Monoclinic MoGeSi from first principles

The starting structure is that of MoGe2 (I4/mmm), with 1/2 of the Ge replaced by Si in one ordered arrangement.

GPAW relaxed the cell in PBEsol, with GPAW's PBE PAW data sets, plane waves to 500 eV, Gaussian smearing of 0.1 eV. A copy was also relaxed with the machine-learned potential MACE-MPA-0.

Computing times, on virtual CPUs of a shared server
Method | k-points | One run
PBEsol (GPAW) | 12×12×6 | 5.1 min on 4 CPUs
r2SCAN (VASP) | 12×12×6 | not given
MACE-MPA-0 | n/a | under 1 s on 1 CPU
One run is the wall time to compute the 6-atom cell from scratch, at fixed geometry with those k-points, plus any analysis of its bands, orbitals and charges, which differs between methods.

The density of states is a broadened average over interpolated bands, and can be 20% or more from the value at the Fermi level itself.

Property | PBEsol | MACE-MPA-0
Formation energy (eV/atom) | −0.414 | −0.311
Volume per atom (Å³) | 14.07 | 14.49
Bulk modulus (GPa) | 199 | 189
Density of states at E_F (states/eV per atom) | 0.13 | n/a
Shear modulus (GPa) | 166 | 148
Debye temperature from elasticity (K) | 629 | 598
Highest phonon at Γ (cm⁻¹) | 396 | 369

It has no band gap in PBEsol, and the states at the Fermi level are mainly Mo d.

At 0 K, PBEsol finds no imaginary vibration at the zone centre.

The crystal is monoclinic (C2/m). Its primitive cell in JSON:
{"lattice_angstrom": [[4.316, -1.6226, -0.0028], [4.316, 1.6226, -0.0028], [-2.4426, 0.0, 6.0298]], "species": ["Si", "Si", "Ge", "Ge", "Mo", "Mo"], "fractional": [[0.3385, 0.3385, 0.4256], [0.6615, 0.6615, 0.5744], [0.3344, 0.3344, 0.9111], [0.6656, 0.6656, 0.0889], [0.9987, 0.9987, 0.7433], [0.0013, 0.0013, 0.2567]]}